Relaxed structures: YN

Films of YN with (001) faces were cut to different thicknesses. Each has the bulk's composition, and bare surfaces. The in-plane lattice was held at the bulk's, and all atoms relaxed.

The (001) surface of YN (Fm-3m), 4.9 Å film, relaxed in PBEsol (VASP):
4
Lattice="3.4331 0 0 0 3.4331 0 0 0 15.4277" pbc="T T F"
N 0 0 6.625
Y 1.717 1.717 6.556
N 1.717 1.717 8.803
Y 0 0 8.872

The (001) surface of YN (Fm-3m), 7.3 Å film, relaxed in PBEsol (VASP):
6
Lattice="3.4331 0 0 0 3.4331 0 0 0 17.8553" pbc="T T F"
N 0 0 6.593
Y 1.717 1.717 6.562
Y 0 0 8.928
N 1.717 1.717 8.928
N 0 0 11.263
Y 1.717 1.717 11.293

The (001) surface of YN (Fm-3m), 9.7 Å film, relaxed in PBEsol (VASP):
8
Lattice="3.4331 0 0 0 3.4331 0 0 0 20.283" pbc="T T F"
N 0 0 6.605
Y 1.717 1.717 6.56
Y 0 0 8.927
N 1.717 1.717 8.897
N 0 0 11.386
Y 1.717 1.717 11.356
Y 0 0 13.723
N 1.717 1.717 13.678

The (001) surface of YN (Fm-3m), 12.1 Å film, relaxed in PBEsol (VASP):
10
Lattice="3.4331 0 0 0 3.4331 0 0 0 22.7106" pbc="T T F"
N 0 0 6.603
Y 1.717 1.717 6.561
Y 0 0 8.927
N 1.717 1.717 8.906
N 0 0 11.355
Y 1.717 1.717 11.355
Y 0 0 13.783
N 1.717 1.717 13.805
N 0 0 16.108
Y 1.717 1.717 16.15
